Relaxed structures: Sc2Cu10Ga13Si

A second Si atom was put on Ga sites at different distances from the first, in Si-doped ScCu5Ga7. All runs used one cell of 26 atoms, in which the atoms and the lattice relaxed.

Sc2Cu10Ga13Si (Cm), relaxed in r2SCAN:
{"group": "Cm", "cell": {"a": 9.776, "b": 8.723, "c": 9.785, "beta": 116.86}, "sites": [["Cu", "2a", 0.3714, 0.5, 0.627], ["Cu", "2a", 0.3747, 0, 0.1271], ["Cu", "4b", 0.0013, 0.2438, 0.2476], ["Cu", "4b", 0.0038, 0.2516, 0.7505], ["Cu", "4b", 0.25, 0.2491, 0.4947], ["Cu", "4b", 0.2513, 0.2571, 0.0006], ["Ga", "2a", 0.1315, 0.5, 0.8655], ["Ga", "2a", 0.1315, 0, 0.3716], ["Ga", "2a", 0.1731, 0, 0.8283], ["Ga", "2a", 0.1762, 0.5, 0.3227], ["Ga", "2a", 0.3256, 0, 0.6762], ["Ga", "4b", 0.2556, 0.3153, 0.7443], ["Ga", "4b", 0.2556, 0.1759, 0.2453], ["Ga", "4b", 0.4963, 0.1637, 0.0012], ["Ga", "4b", 0.4978, 0.335, 0.5036], ["Sc", "2a", 0.0036, 0.5, 0.4999], ["Sc", "2a", 0.4969, 0.5, 0.0006], ["Si", "2a", 0.3269, 0.5, 0.1707]]}

Sc2Cu10Ga13Si (Cm), relaxed in PBEsol:
{"group": "Cm", "cell": {"a": 9.748, "b": 8.681, "c": 9.759, "beta": 117.02}, "sites": [["Cu", "2a", 0.1262, 0.5, 0.8725], ["Cu", "2a", 0.1291, 0, 0.3724], ["Cu", "4b", 0.2485, 0.2431, 0.9999], ["Cu", "4b", 0.25, 0.2508, 0.505], ["Cu", "4b", 0.4962, 0.2485, 0.2498], ["Cu", "4b", 0.4986, 0.2561, 0.7524], ["Ga", "2a", 0.1746, 0.5, 0.3238], ["Ga", "2a", 0.3248, 0, 0.6764], ["Ga", "2a", 0.3277, 0.5, 0.1709], ["Ga", "2a", 0.3669, 0.5, 0.6291], ["Ga", "2a", 0.368, 0, 0.1355], ["Ga", "4b", 0.0024, 0.1644, 0.497], ["Ga", "4b", 0.003, 0.3368, 0.9985], ["Ga", "4b", 0.2443, 0.3225, 0.7549], ["Ga", "4b", 0.2444, 0.185, 0.2558], ["Sc", "2a", 0.0034, 0, 0.9989], ["Sc", "2a", 0.4969, 0, 0.5002], ["Si", "2a", 0.1731, 0, 0.8286]]}

ScCu5Ga6Si (Cm), close pair, relaxed in r2SCAN:
{"group": "Cm", "cell": {"a": 9.753, "b": 8.734, "c": 9.734, "beta": 116.53}, "sites": [["Cu", "2a", 0.1151, 0.5, 0.8672], ["Cu", "2a", 0.1318, 0, 0.3783], ["Cu", "4b", 0.2492, 0.2424, 0.9975], ["Cu", "4b", 0.2507, 0.2464, 0.5094], ["Cu", "4b", 0.4962, 0.2505, 0.249], ["Cu", "4b", 0.4982, 0.2556, 0.7515], ["Ga", "2a", 0.1735, 0.5, 0.3248], ["Ga", "2a", 0.3259, 0.5, 0.1704], ["Ga", "2a", 0.3697, 0, 0.1352], ["Ga", "2a", 0.3697, 0.5, 0.6274], ["Ga", "4b", 0.0054, 0.3344, 0.0011], ["Ga", "4b", 0.2447, 0.1844, 0.2556], ["Ga", "4b", 0.245, 0.328, 0.7557], ["Ga", "4b", 0.4993, 0.3339, 0.4944], ["Sc", "2a", 0.0055, 0, 0.9994], ["Sc", "2a", 0.4939, 0, 0.5025], ["Si", "2a", 0.179, 0, 0.8268], ["Si", "2a", 0.3238, 0, 0.6741]]}

ScCu5Ga6Si (Cm), close pair, relaxed in PBEsol:
{"group": "Cm", "cell": {"a": 9.727, "b": 8.692, "c": 9.706, "beta": 116.71}, "sites": [["Cu", "2a", 0.1169, 0.5, 0.8674], ["Cu", "2a", 0.1319, 0, 0.3771], ["Cu", "4b", 0.2488, 0.2426, 0.9982], ["Cu", "4b", 0.2509, 0.2465, 0.5088], ["Cu", "4b", 0.4963, 0.2504, 0.2493], ["Cu", "4b", 0.498, 0.2553, 0.7514], ["Ga", "2a", 0.1738, 0.5, 0.3249], ["Ga", "2a", 0.3266, 0.5, 0.1697], ["Ga", "2a", 0.3681, 0.5, 0.628], ["Ga", "2a", 0.3692, 0, 0.1363], ["Ga", "4b", 0.0002, 0.1654, 0.4955], ["Ga", "4b", 0.0041, 0.335, 0.0003], ["Ga", "4b", 0.2447, 0.1848, 0.2556], ["Ga", "4b", 0.245, 0.3261, 0.7558], ["Sc", "2a", 0.0057, 0, 0.9987], ["Sc", "2a", 0.4942, 0, 0.5028], ["Si", "2a", 0.1783, 0, 0.8259], ["Si", "2a", 0.325, 0, 0.6739]]}

ScCu5Ga6Si (P1), middle pair, relaxed in r2SCAN:
26
Lattice="2.5586 4.3848 4.1514 2.5541 -4.3713 4.1402 7.6629 -4.3796 -4.1491" pbc="T T T"
Cu 8.93 -6.509 -2.077
Cu 6.409 -2.237 -2.038
Cu 8.927 -2.225 -1.991
Si 7.687 -4.384 -1.297
Ga 2.556 -1.591 -0.098
Si 7.652 -1.435 -0.077
Ga 5.037 -2.963 0.044
Sc 10.209 -0.022 0.037
Ga 10.251 -5.838 0.054
Ga 7.658 -4.381 1.202
Ga 2.55 0.007 1.943
Cu 6.417 -2.161 1.952
Cu 8.935 -2.136 1.968
Ga 7.672 0.019 1.991
Cu 5.132 -4.373 2.102
Cu 10.195 -4.374 2.12
Cu 3.811 -2.165 2.053
Ga 5.096 0.003 2.895
Ga 5.121 -2.755 4.045
Sc 7.667 -4.393 4.104
Ga 10.209 -2.791 4.06
Ga 7.647 -1.461 4.168
Ga 2.645 1.392 4.191
Ga 5.116 0.008 5.43
Cu 6.355 -2.184 6.183
Cu 8.972 -2.188 6.165

ScCu5Ga6Si (P1), middle pair, relaxed in PBEsol:
26
Lattice="2.5458 4.3646 4.1446 2.5412 -4.3516 4.134 7.621 -4.3592 -4.1402" pbc="T T T"
Cu 8.882 -6.48 -2.082
Cu 6.372 -2.224 -2.042
Cu 8.883 -2.216 -2.007
Si 7.64 -4.355 -1.285
Ga 2.542 -1.589 -0.098
Si 7.616 -1.472 -0.08
Ga 5.031 -2.951 0.039
Sc 10.15 -0.021 0.048
Ga 10.19 -5.803 0.052
Ga 7.62 -4.356 1.22
Ga 2.544 0.005 1.928
Cu 3.793 -2.157 2.045
Cu 6.379 -2.151 1.96
Cu 8.886 -2.126 1.979
Ga 7.624 0.019 1.962
Cu 5.1 -4.354 2.109
Cu 10.147 -4.353 2.138
Ga 5.073 0.003 2.895
Ga 5.094 -2.745 4.038
Sc 7.636 -4.373 4.105
Ga 10.158 -2.757 4.053
Ga 7.609 -1.446 4.16
Ga 2.602 1.388 4.182
Ga 5.087 0.008 5.435
Cu 6.327 -2.176 6.174
Cu 8.923 -2.177 6.16

ScCu5Ga6Si (P1), far pair, relaxed in r2SCAN:
26
Lattice="2.554 4.3781 4.1377 2.5565 -4.3871 4.1454 7.6674 -4.3809 -4.138" pbc="T T T"
Cu 6.399 -2.25 -2.094
Si 7.672 -4.384 -1.297
Ga 2.552 -1.673 -0.089
Ga 7.669 -1.55 -0.088
Ga 10.185 -5.794 0.042
Ga 10.209 -2.931 0.018
Sc 0.036 0.02 0.026
Ga 5.12 -2.914 0.064
Ga 7.681 -4.38 1.221
Ga 2.59 -0.017 1.926
Cu 6.417 -6.576 2.036
Cu 8.939 -2.146 2.039
Ga 7.634 -0.001 1.982
Cu 10.226 -4.385 2.088
Cu 3.83 -2.189 2.115
Cu 6.405 -2.201 2.094
Cu 1.27 -2.128 2.054
Cu 5.105 -4.385 2.164
Ga 5.105 -0.004 2.908
Sc 7.632 -4.363 4.122
Si 5.116 -2.85 4.057
Ga 10.222 -2.853 4.054
Ga 7.706 -1.41 4.19
Ga 5.097 0.006 5.422
Cu 3.833 -2.265 6.142
Cu 6.353 -2.209 6.123

ScCu5Ga6Si (P1), far pair, relaxed in PBEsol:
26
Lattice="2.541 4.3558 4.1312 2.5435 -4.3659 4.1401 7.626 -4.3587 -4.13" pbc="T T T"
Cu 6.364 -2.236 -2.094
Si 7.63 -4.361 -1.287
Ga 2.539 -1.664 -0.088
Ga 7.628 -1.55 -0.09
Ga 10.137 -5.764 0.04
Ga 10.153 -2.92 0.018
Sc 0.037 0.02 0.033
Ga 5.096 -2.906 0.062
Ga 7.64 -4.36 1.235
Ga 2.576 -0.018 1.91
Cu 6.382 -6.544 2.035
Cu 1.264 -2.12 2.048
Cu 8.893 -2.134 2.036
Ga 7.594 0 1.964
Cu 10.172 -4.363 2.095
Cu 3.808 -2.181 2.105
Cu 6.373 -2.192 2.088
Cu 5.077 -4.364 2.174
Ga 5.08 -0.009 2.906
Ga 10.167 -2.828 4.047
Sc 7.591 -4.342 4.121
Si 5.09 -2.819 4.051
Ga 7.659 -1.401 4.182
Ga 5.072 0 5.426
Cu 3.813 -2.254 6.135
Cu 6.324 -2.202 6.12
